Relaxed structures: InGaO3

In InGaO3, one In atom in 6 was replaced by Be, Gd or Er. All runs used one cell of 30 atoms, in which the atoms and the lattice relaxed.

Be substituting for In in InGaO3 (P63/mmc), 1 in 6, spin-polarized, relaxed in PBEsol:
30
Lattice="-4.9403 2.9024 -0.0143 -4.9403 -2.9024 0.0143 0 -0.0599 11.9052" pbc="T T T"
O -4.941 -1.042 0.956
O -8.103 -1.024 1.066
O -1.779 -1.024 1.066
Ga -4.941 -1.057 2.901
Ga -6.594 1.878 2.947
Ga -3.288 1.878 2.947
O -4.941 2.838 2.9
O -6.558 -0.051 3.034
O -3.324 -0.051 3.034
O -4.941 -1.109 4.906
O -6.547 1.888 4.906
O -3.335 1.888 4.906
In -6.582 -0.067 5.886
In -3.3 -0.067 5.886
In -4.941 2.835 6.07
O -4.941 0.833 7.007
O -8.18 0.951 7
O -1.703 0.951 7
O -4.941 2.809 8.747
Ga -8.257 0.906 8.95
Ga -4.941 0.903 8.967
Ga -1.625 0.906 8.95
O -6.618 -0.065 9.053
O -3.264 -0.065 9.053
O -6.358 -2.022 10.907
O -3.524 -2.022 10.907
O -4.941 0.907 10.885
Be -4.941 -2.161 11.646
In -6.638 0.01 11.874
In -3.245 0.01 11.874

Be substituting for In in InGaO3 (P63/mmc), 1 in 6, spin-polarized, relaxed in r2SCAN:
30
Lattice="-4.9241 2.8997 -0.0138 -4.9241 -2.8997 0.0138 0 -0.0577 11.9223" pbc="T T T"
O -4.925 -1.039 0.957
O -8.08 -1.032 1.075
O -1.77 -1.032 1.075
Ga -4.925 -1.055 2.907
O -4.925 2.841 2.914
O -6.537 -0.049 3.028
O -3.312 -0.049 3.028
Ga -6.569 1.878 2.956
Ga -3.28 1.878 2.956
O -4.925 -1.1 4.914
O -6.531 1.883 4.912
O -3.319 1.883 4.912
In -6.561 -0.066 5.901
In -3.289 -0.066 5.901
In -4.925 2.835 6.059
O -4.925 0.841 7.018
O -8.159 0.948 7.016
O -1.691 0.948 7.016
O -4.925 2.805 8.783
Ga -8.231 0.905 8.962
Ga -4.925 0.906 8.968
Ga -1.619 0.905 8.962
O -6.594 -0.065 9.057
O -3.256 -0.065 9.057
O -6.34 -2.011 10.919
O -3.51 -2.011 10.919
O -4.925 0.887 10.892
Be -4.925 -2.131 11.655
In -6.626 0.009 11.9
In -3.224 0.009 11.9

Gd substituting for In in InGaO3 (P63/mmc), 1 in 6, spin-polarized, relaxed in PBEsol:
{"group": "P-31m", "cell": {"a": 5.818, "c": 11.993}, "sites": [["Ga", "6k", 0, 0.3365, 0.7487], ["Gd", "1a", 0, 0, 0], ["In", "1b", 0, 0, 0.5], ["In", "2c", "1/3", "2/3", 0], ["In", "2d", "1/3", "2/3", 0.5], ["O", "2e", 0, 0, 0.2401], ["O", "4h", "1/3", "2/3", 0.2557], ["O", "6k", 0, 0.3304, 0.5861], ["O", "6k", 0, 0.3506, 0.9104]]}

Gd substituting for In in InGaO3 (P63/mmc), 1 in 6, spin-polarized, relaxed in r2SCAN:
{"group": "P-31m", "cell": {"a": 5.813, "c": 11.991}, "sites": [["Ga", "6k", 0, 0.3366, 0.7485], ["Gd", "1a", 0, 0, 0], ["In", "1b", 0, 0, 0.5], ["In", "2c", "1/3", "2/3", 0], ["In", "2d", "1/3", "2/3", 0.5], ["O", "2e", 0, 0, 0.241], ["O", "4h", "1/3", "2/3", 0.2559], ["O", "6k", 0, 0.3304, 0.5862], ["O", "6k", 0, 0.3519, 0.9099]]}
